Relaxed structures: BaIrO3

In BaIrO3, one O atom in 18 (site 1 of 6) was replaced by N or Cl. All runs used one cell of 30 atoms, in which the atoms and the lattice relaxed.

BaIrO3 (C2/m), spin-polarized, relaxed in PBEsol:
{"group": "C2/m", "cell": {"a": 9.924, "b": 5.691, "c": 15.165, "beta": 104.09}, "sites": [["Ba", "4i", 0.1318, 0, 0.4301], ["Ba", "4i", 0.1521, 0.5, 0.9197], ["Ba", "4i", 0.2178, 0.5, 0.255], ["Ir", "2a", 0, 0, 0], ["Ir", "2d", 0, 0.5, 0.5], ["Ir", "4i", 0.0262, 0, 0.1796], ["Ir", "4i", 0.0879, 0.5, 0.6738], ["O", "4i", 0.1089, 0.5, 0.4029], ["O", "4i", 0.1442, 0, 0.9263], ["O", "4i", 0.2017, 0, 0.2782], ["O", "8j", 0.0644, 0.254, 0.7622], ["O", "8j", 0.0928, 0.2275, 0.0995], ["O", "8j", 0.1168, 0.2577, 0.5825]]}

N substituting for O (site 1 of 6) in BaIrO3 (C2/m), 1 in 18, spin-polarized, relaxed in PBEsol:
30
Lattice="0 -5.7322 0 -4.9572 2.8661 -0.0001 -1.5025 2.8661 -14.5716" pbc="T T T"
O -3.215 2.866 -13.477
Ba -3.258 0 -13.411
O -5.842 1.343 -13.174
O -5.842 4.389 -13.174
Ir -1.814 -2.866 -12.015
O -2.913 -1.428 -11.118
O -2.913 1.428 -11.118
Ba -5.132 2.866 -10.912
O -5.363 0 -10.588
Ir -3.463 0 -9.837
O -1.789 0 -8.726
O -4.089 -1.374 -8.487
O -4.089 1.374 -8.487
Ba -1.657 -2.866 -8.331
Ir -3.215 0 -7.291
Ba -4.761 2.866 -6.18
O -2.326 -1.37 -6.084
O -2.326 1.371 -6.084
O -4.663 0 -5.869
Ir -2.982 0 -4.763
O -1.164 0 -3.911
Ba -1.341 -2.866 -3.672
O -3.615 -1.428 -3.51
O -3.615 1.428 -3.51
Ir -4.63 2.866 -2.521
O -0.594 -4.362 -1.372
O -0.594 -1.37 -1.372
Ba -3.167 0 -1.192
N -3.328 -2.866 -1.102
Ir -4.925 -2.866 0.001

Cl substituting for O (site 1 of 6) in BaIrO3 (C2/m), 1 in 18, spin-polarized, relaxed in PBEsol:
30
Lattice="0 -5.7784 0 -4.932 2.8892 0.0627 -1.3115 2.8892 -15.0333" pbc="T T T"
O -2.949 2.889 -13.892
Ba -3.116 0 -13.419
O -5.716 1.248 -13.448
O -5.716 4.53 -13.448
Ir -1.689 -2.889 -12.273
O -2.765 -1.446 -11.292
O -2.765 1.446 -11.292
Ba -4.997 2.889 -10.984
O -5.229 0 -10.751
Ir -3.335 0 -10.027
O -1.675 0 -8.877
O -3.959 -1.4 -8.704
O -3.959 1.4 -8.704
Ba -1.582 -2.889 -8.573
Ir -3.145 0 -7.477
Ba -4.725 2.889 -6.486
O -2.341 -1.408 -6.268
O -2.341 1.408 -6.268
O -4.616 0 -6.097
Ir -2.959 0 -4.92
O -1.003 0 -4.302
Ba -1.276 -2.889 -4.071
O -3.478 -1.398 -3.61
O -3.478 1.398 -3.61
Ir -4.598 2.889 -2.765
O -0.55 -4.548 -1.556
O -0.55 -1.231 -1.556
Ba -3.198 0 -1.262
Cl -2.813 -2.889 -1.122
Ir -0.008 0 -0.018
